NaLiAg2Cl4 (Pmm2)

NaLiAg2Cl4 was built from NaCl (Fm-3m) by making a 2 + 2 superlattice of Na and Ag (110) planes, then replacing 50% of the Na by Li in an ordered pattern.

PBEsol: plane-wave DFT (our DFT code), gave the structure
PBE0@PBE: hybrid DFT (GPAW), at the PBEsol geometry
PET-MAD-S 1.6: machine-learned potential, relaxed for itself

Computing times, on virtual CPUs of a shared Intel Xeon (Granite Rapids) server
Method | k-points | One run
PBEsol (our DFT code) | 7×5×4 | 65 s on 1 CPU
r2SCAN (our DFT code) | 7×5×4 | 2 min on 1 CPU
PBE0@PBE (GPAW) | 4×3×2 | not given
PET-MAD-S 1.6 | n/a | under 1 s on 1 CPU
One run is the wall time to compute the 8-atom cell from scratch, at fixed geometry with those k-points, plus any analysis of its bands, orbitals and charges, which differs between methods.

The PBE0@PBE k-mesh misses a band edge, which was reached by a step of 0.30 eV along the PBEsol bands. In PBEsol, the valence edge lies off the points of symmetry and was only roughly located, which at times puts the hole mass 10% or more off.

Orthorhombic, Pmm2 (No. 25), with a = 3.856 Å, b = 5.394 Å, c = 7.639 Å
Ag 1a (0, 0, 0.993), 1d (1/2, 1/2, 0.260)
Li 1a (0, 0, 0.492)
Na 1d (1/2, 1/2, 0.754)
Cl 1b (0, 1/2, 0.009), 1b (0, 1/2, 0.501), 1c (1/2, 0, 0.258), 1c (1/2, 0, 0.733)

Na has 6 Cl at 2.70 to 2.74 Å; Li has 6 Cl at 2.63 to 2.70 Å; Ag has 6 Cl at 2.67 to 2.80 Å.

Property | Method and value
Band gap (eV) | PBEsol gives 1.90, PBE0@PBE gives 4.36
Formation energy (eV/atom) | PBEsol gives −1.126, PET-MAD-S 1.6 gives −1.356
Volume per atom (Å³) | PBEsol gives 19.86, PET-MAD-S 1.6 gives 20.71
Bulk modulus (GPa) | PBEsol gives 40
Harmonic-mean electron mass (m_e) | PBEsol gives 0.364
Harmonic-mean hole mass (m_e) | PBEsol gives 1.21

In PBEsol the gap is indirect; the valence edge is mainly Ag d and Cl p; the conduction edge is mainly Ag s and Cl s.

At 0 K, PBEsol finds no imaginary vibration at the zone centre, though PBEsol in the program VASP finds a vibration that is very soft or unstable. Its PBEsol energy of mixing from NaAgCl2 and LiAgCl2 in the Pmmn structure is +10 meV/atom.